Relaxed structures: Bi2Se3O10

In Bi2Se3O10, one Se atom in 6 (3-fold site) was replaced by P, As or Sb. All runs used one cell of 30 atoms, in which the atoms and the lattice relaxed.

Bi2Se3O10 (C2/c), relaxed in HSE06:
{"group": "C2/c", "cell": {"a": 16.166, "b": 7.739, "c": 8.102, "beta": 112.75}, "sites": [["Bi", "8f", 0.177, 0.1633, 0.6504], ["O", "8f", 0.0214, 0.2251, 0.4298], ["O", "8f", 0.0906, 0.0105, 0.7973], ["O", "8f", 0.1306, 0.3745, 0.7698], ["O", "8f", 0.1939, 0.2797, 0.113], ["O", "8f", 0.2037, 0.3996, 0.5172], ["Se", "4e", 0, 0.1069, 0.25], ["Se", "8f", 0.1289, 0.4294, 0.9716]]}

Bi2Se3O10 (C2/c), relaxed in r2SCAN+D3(BJ)-ATM:
{"group": "C2/c", "cell": {"a": 15.868, "b": 7.498, "c": 8.059, "beta": 112.92}, "sites": [["Bi", "8f", 0.181, 0.1503, 0.6513], ["O", "8f", 0.0183, 0.229, 0.4321], ["O", "8f", 0.0934, 0.0129, 0.8081], ["O", "8f", 0.1286, 0.3743, 0.7648], ["O", "8f", 0.1903, 0.2689, 0.1115], ["O", "8f", 0.2055, 0.4, 0.5192], ["Se", "4e", 0, 0.1096, 0.25], ["Se", "8f", 0.1248, 0.4267, 0.967]]}

P substituting for Se (3-fold site) in Bi2Se3O10 (C2/c), 1 in 6, spin-polarized, relaxed in HSE06:
30
Lattice="0.2056 8.0676 -0.1532 -3.0496 -0.2416 7.5821 7.8747 -3.806 0.1776" pbc="T T T"
O 4.73 -0.66 0.178
Se 5.841 0.581 0.464
O 7.293 -2.275 0.815
O 3.241 2.589 0.781
Bi 2.478 6.616 1.051
O 5.982 3.961 1.799
O 1.417 4.968 1.896
O 5.433 1.076 2.026
Se 7.077 -3.155 2.16
O 0.556 -0.188 2.415
Bi 4.156 2.678 2.817
O 3.581 -1.674 3.017
O -1.007 1.624 3.32
Se 0.673 4.514 3.355
O 1.53 3.032 3.569
O 3.205 0.842 3.69
Se 4.169 -0.534 4.112
O 5.844 2.162 4.525
O 1.401 5.475 4.514
Bi 0.701 1.382 4.796
O 4.557 4.265 5.277
O 3.359 -0.917 5.551
Se -2.098 7.052 5.575
O -0.887 -0.235 5.915
O -0.523 2.776 5.972
Bi 2.72 5.298 6.318
O 1.842 2.895 6.505
O -2.451 6.332 7.001
P 0.446 3.183 7.113
O 0.401 4.703 7.416

P substituting for Se (3-fold site) in Bi2Se3O10 (C2/c), 1 in 6, spin-polarized, relaxed in PBEsol:
30
Lattice="0.1804 7.8675 -0.1359 -2.9965 -0.2127 7.5021 7.7391 -3.7331 0.1639" pbc="T T T"
O 4.632 -0.667 0.184
Se 5.803 0.582 0.453
O 7.291 -2.11 0.73
O 3.064 2.441 0.799
Bi 2.435 6.522 1.044
O 5.824 3.945 1.605
O 1.276 4.869 1.841
O 5.413 1.068 2.038
Se 6.963 -2.994 2.074
O 0.553 -0.142 2.438
Bi 4.039 2.693 2.796
O 3.549 -1.746 3.008
O -1.03 1.685 3.28
Se 0.607 4.411 3.351
O 3.105 0.804 3.574
O 1.594 2.963 3.559
Se 4.146 -0.54 4.061
O 5.737 1.994 4.5
O 1.316 5.446 4.489
Bi 0.753 1.254 4.729
O 4.491 4.174 5.165
O 3.321 -0.835 5.541
Se -2.081 6.837 5.565
O -0.596 2.674 5.871
O -0.805 -0.3 5.97
Bi 2.634 5.152 6.312
O 1.781 2.716 6.456
P 0.358 3.05 7.033
O -2.518 6.16 7.016
O 0.369 4.588 7.332

P substituting for Se (3-fold site) in Bi2Se3O10 (C2/c), 1 in 6, spin-polarized, relaxed in r2SCAN:
30
Lattice="0.2157 7.8507 -0.1135 -3.0537 -0.202 7.5596 7.7654 -3.6914 0.1126" pbc="T T T"
O 4.698 -0.596 0.168
Se 5.857 0.631 0.47
O 7.34 -2.126 0.745
O 3.12 2.47 0.76
Bi 2.259 -1.318 1.185
O 5.84 3.973 1.601
O 1.436 4.825 1.877
O 5.433 1.134 2.028
Se 6.968 -3.013 2.062
O 0.479 -0.257 2.462
Bi 4.029 2.714 2.772
O 3.567 -1.716 3
O -1.041 1.612 3.318
Se 0.645 4.429 3.339
O 3.119 0.813 3.529
O 1.528 2.945 3.574
Se 4.137 -0.515 4.058
O 5.717 2.071 4.522
O 1.353 5.416 4.505
Bi 0.699 1.27 4.794
O 4.504 4.245 5.231
O 3.282 -0.802 5.508
Se -2.107 6.852 5.637
O -0.611 2.697 5.912
O -0.866 -0.281 5.994
Bi 2.653 5.196 6.341
O 1.748 2.788 6.479
P 0.337 3.104 7.064
O -2.528 6.174 7.078
O 0.318 4.627 7.364

P substituting for Se (3-fold site) in Bi2Se3O10 (C2/c), 1 in 6, spin-polarized, relaxed in r2SCAN+D3(BJ)-ATM:
30
Lattice="0.195 7.7455 -0.1085 -3.018 -0.1876 7.5383 7.6773 -3.6597 0.1075" pbc="T T T"
O 4.664 -0.568 0.173
Se 5.856 0.639 0.465
O 7.348 -2.071 0.741
O 3.035 2.407 0.766
Bi 2.241 -1.272 1.203
O 5.725 3.987 1.516
O 1.39 4.753 1.876
Se 6.895 -2.953 2.033
O 5.44 1.163 2.017
O 0.433 -0.289 2.475
Bi 3.964 2.697 2.749
O 3.546 -1.759 2.996
O -1.038 1.618 3.305
Se 0.61 4.365 3.343
O 3.078 0.759 3.431
O 1.524 2.901 3.59
Se 4.115 -0.528 4.024
O 1.308 5.373 4.5
O 5.605 1.972 4.551
Bi 0.691 1.209 4.789
O 4.45 4.193 5.211
O 3.255 -0.762 5.481
Se -2.116 6.741 5.652
O -0.657 2.631 5.892
O -0.839 -0.319 6.007
Bi 2.597 5.134 6.334
O 1.699 2.724 6.464
P 0.285 3.048 7.042
O -2.561 6.106 7.103
O 0.271 4.572 7.331

As substituting for Se (3-fold site) in Bi2Se3O10 (C2/c), 1 in 6, spin-polarized, relaxed in HSE06:
30
Lattice="0.0368 7.7729 0.005 -3.1397 -0.0099 7.4878 8.0432 -3.8481 0.0378" pbc="T T T"
O 3.307 4.737 0.115
Se 5.86 0.618 0.229
O 7.488 -2.113 0.556
O 2.761 2.158 0.938
Bi 2.401 -1.246 1.135
O 5.968 3.845 1.55
O 5.227 1.019 1.753
Se 7.253 -3.031 1.896
O 1.36 4.856 2.031
O 0.516 -0.102 2.227
Bi 4.094 2.633 2.691
O 3.73 -1.662 2.922
O -1.003 1.742 3.2
Se 0.64 4.455 3.521
O 3.272 0.812 3.672
O 1.661 3.103 3.888
Se 4.34 -0.519 3.993
O 5.937 2.145 4.323
O 1.243 5.598 4.595
Bi 0.764 1.274 4.854
O 4.403 3.968 5.314
O 3.676 -0.952 5.497
Se -2.32 6.909 5.629
O -0.402 2.883 5.72
O -1.038 0.048 5.969
Bi 2.576 5.201 6.396
O 2.056 1.753 6.674
O -2.533 6.001 6.978
As -0.82 3.335 7.305
O 1.686 -0.744 7.389

As substituting for Se (3-fold site) in Bi2Se3O10 (C2/c), 1 in 6, spin-polarized, relaxed in PBEsol:
30
Lattice="0.0175 7.5303 -0.0022 -3.0752 -0.0088 7.4039 7.9329 -3.7475 0.0597" pbc="T T T"
Se 5.808 0.601 0.238
O 3.31 4.563 0.176
O 7.4 -1.953 0.55
O 2.694 1.99 0.93
Bi 2.444 -1.113 1.119
O 5.866 3.711 1.456
O 5.158 0.959 1.779
Se 7.15 -2.887 1.9
O 1.271 4.711 1.967
O 0.535 -0.058 2.263
Bi 3.969 2.65 2.678
O 3.726 -1.714 2.895
O -1.048 1.75 3.218
Se 0.571 4.33 3.486
O 3.174 0.776 3.64
O 1.69 3.011 3.872
Se 4.33 -0.526 3.972
O 5.948 2.028 4.207
O 1.176 5.519 4.558
Bi 0.817 1.135 4.8
O 4.302 3.748 5.215
O 3.699 -0.963 5.498
Se -2.274 6.616 5.547
O -0.37 2.829 5.627
O -1.021 0.057 6.008
Bi 2.465 4.912 6.348
O 2.083 1.785 6.598
O -2.492 5.654 6.882
As -0.867 3.215 7.229
O 1.614 -0.723 7.264

As substituting for Se (3-fold site) in Bi2Se3O10 (C2/c), 1 in 6, spin-polarized, relaxed in r2SCAN:
30
Lattice="0.0202 7.5735 -0.0012 -3.1473 -0.0088 7.4767 7.9737 -3.7662 0" pbc="T T T"
O 3.285 4.6 0.126
Se 5.827 0.609 0.231
O 7.433 -2.036 0.512
O 2.692 2.03 0.899
Bi 2.433 -1.144 1.124
O 5.89 3.699 1.445
O 5.138 0.967 1.745
Se 7.176 -2.958 1.855
O 1.317 4.729 1.984
O 0.511 -0.111 2.258
Bi 3.987 2.64 2.654
O 3.722 -1.696 2.912
O -1.054 1.704 3.217
Se 0.57 4.356 3.472
O 3.201 0.787 3.644
O 1.637 3.023 3.877
Se 4.312 -0.528 3.996
O 5.915 2.085 4.231
O 1.156 5.524 4.556
Bi 0.774 1.163 4.838
O 4.31 3.843 5.224
O 3.631 -0.948 5.497
Se -2.332 6.713 5.608
O -0.404 2.83 5.671
O -1.063 0.081 6.031
Bi 2.455 4.973 6.353
O 2.04 1.77 6.65
O -2.569 5.779 6.944
O 1.61 -0.734 7.325
As -0.901 3.229 7.253

As substituting for Se (3-fold site) in Bi2Se3O10 (C2/c), 1 in 6, spin-polarized, relaxed in r2SCAN+D3(BJ)-ATM:
30
Lattice="0.0152 7.4929 -0.0017 -3.1213 -0.0072 7.4532 7.909 -3.7312 -0.0001" pbc="T T T"
O 3.257 4.539 0.137
Se 5.796 0.606 0.233
O 7.394 -1.998 0.506
O 2.645 1.985 0.901
Bi 2.435 -1.109 1.128
O 5.84 3.658 1.414
O 5.099 0.953 1.743
Se 7.122 -2.916 1.846
O 1.289 4.68 1.976
O 0.511 -0.109 2.266
Bi 3.937 2.639 2.638
O 3.711 -1.696 2.903
O -1.063 1.701 3.208
Se 0.54 4.317 3.461
O 3.174 0.777 3.635
O 1.621 2.999 3.879
Se 4.3 -0.524 3.989
O 5.894 2.06 4.198
O 1.125 5.491 4.544
Bi 0.775 1.128 4.831
O 4.266 3.788 5.189
O 3.623 -0.947 5.486
Se -2.315 6.623 5.585
O -0.426 2.798 5.65
O -1.058 0.077 6.042
Bi 2.417 4.89 6.324
O 2.034 1.771 6.629
O -2.569 5.675 6.905
As -0.925 3.187 7.232
O 1.595 -0.725 7.293

Sb substituting for Se (3-fold site) in Bi2Se3O10 (C2/c), 1 in 6, spin-polarized, relaxed in HSE06:
30
Lattice="0.0514 7.3904 0.0319 -3.0457 0.012 7.4345 8.212 -3.6393 0.1941" pbc="T T T"
Sb 1.996 3.276 0.07
Se 5.987 0.712 0.219
O 3.434 4.632 0.199
O -0.211 2.203 0.783
O 2.877 1.956 1.186
Bi 2.819 -0.939 1.283
O 6.199 4.107 1.354
Se -0.652 0.947 1.74
O 0.467 -0.229 1.827
O 5.535 1.116 1.801
O 1.657 4.617 2.068
Bi 4.227 2.597 2.723
O 4.058 -1.634 3.019
O -0.912 1.499 3.272
Se 0.723 4.271 3.475
O 3.523 0.794 3.738
O 1.701 2.949 3.993
Se 4.571 -0.517 4.188
O 6.279 2.244 4.304
O 1.249 5.426 4.575
Bi 0.686 1.188 4.99
O 3.759 -0.981 5.577
Se -2.225 6.337 5.648
O -0.504 2.714 5.745
O 4.622 3.582 5.846
O -1.008 -0.195 6.248
Bi 2.456 4.796 6.449
O -2.408 5.016 6.626
O 2.138 1.856 6.699
O 1.843 -0.628 7.438

Sb substituting for Se (3-fold site) in Bi2Se3O10 (C2/c), 1 in 6, spin-polarized, relaxed in PBEsol:
30
Lattice="0.0379 7.2214 -0.0017 -3.0225 -0.0162 7.3827 8.1355 -3.5711 0.2008" pbc="T T T"
Se 5.976 0.683 0.241
O 3.408 4.49 0.216
O -0.226 2.212 0.746
O 2.819 1.812 1.167
Bi 2.823 -0.83 1.308
O 6.051 4.012 1.294
O 0.429 -0.315 1.706
Se -0.663 0.914 1.702
O 5.499 1.067 1.836
O 1.584 4.468 1.985
Bi 4.135 2.612 2.706
O 4.046 -1.693 3.046
O -0.871 1.446 3.269
Se 0.661 4.131 3.427
O 3.421 0.754 3.709
O 1.773 2.889 4
Se 4.538 -0.526 4.209
O 6.242 2.182 4.199
O 1.153 5.37 4.482
Bi 0.783 1.056 4.973
O 3.72 -0.971 5.618
O -0.439 2.648 5.641
Se -2.209 6.177 5.563
O 4.576 3.546 5.743
O -0.958 -0.22 6.265
Bi 2.344 4.541 6.354
O -2.464 4.813 6.51
O 2.177 1.861 6.652
O 1.764 -0.623 7.337
Sb -1.099 3.146 7.419

Sb substituting for Se (3-fold site) in Bi2Se3O10 (C2/c), 1 in 6, spin-polarized, relaxed in r2SCAN:
30
Lattice="0.0317 7.2903 -0.0091 -3.0556 -0.0211 7.4167 8.1492 -3.6124 0.1732" pbc="T T T"
Se 5.969 0.702 0.229
O 3.388 4.565 0.158
O -0.294 2.173 0.792
O 2.835 1.884 1.14
Bi 2.815 -0.872 1.29
O 6.055 3.971 1.289
Se -0.708 0.896 1.747
O 0.424 -0.283 1.801
O 5.465 1.066 1.81
O 1.602 4.518 1.979
Bi 4.144 2.605 2.707
O 4.046 -1.676 3.021
O -0.962 1.426 3.298
Se 0.66 4.173 3.394
O 3.45 0.761 3.722
O 1.702 2.881 3.936
Se 4.54 -0.535 4.196
O 6.253 2.198 4.207
O 1.168 5.366 4.478
Bi 0.724 1.088 4.955
O 3.725 -1.001 5.588
Se -2.227 6.244 5.58
O -0.453 2.675 5.667
O 4.553 3.524 5.726
O -1.003 -0.185 6.271
Bi 2.35 4.634 6.373
O -2.446 4.905 6.543
O 2.129 1.836 6.67
O 1.78 -0.651 7.377
Sb -1.104 3.188 7.423

Sb substituting for Se (3-fold site) in Bi2Se3O10 (C2/c), 1 in 6, spin-polarized, relaxed in r2SCAN+D3(BJ)-ATM:
30
Lattice="0.0265 7.2478 -0.0226 -3.0407 -0.0327 7.3899 8.092 -3.5972 0.1712" pbc="T T T"
O 3.356 4.541 0.147
Se 5.942 0.693 0.231
O -0.325 2.163 0.803
O 2.805 1.866 1.124
Bi 2.801 -0.849 1.293
O 5.986 3.913 1.269
O 0.415 -0.286 1.808
O 5.419 1.043 1.807
Se 7.364 -2.715 1.925
O 1.564 4.486 1.944
Bi 4.101 2.602 2.695
O 4.029 -1.686 3.013
O -0.989 1.403 3.304
Se 0.632 4.135 3.361
O 3.417 0.744 3.71
O 1.692 2.853 3.898
Se 4.521 -0.541 4.184
O 6.237 2.172 4.173
O 1.144 5.331 4.439
Bi 0.735 1.057 4.93
Se -2.209 6.205 5.539
O 3.715 -1.011 5.577
O -0.432 2.664 5.628
O 4.513 3.495 5.659
O -0.997 -0.172 6.263
Bi 2.314 4.577 6.328
O -2.443 4.87 6.502
O 2.123 1.818 6.639
O 1.762 -0.66 7.337
Sb -1.117 3.156 7.376
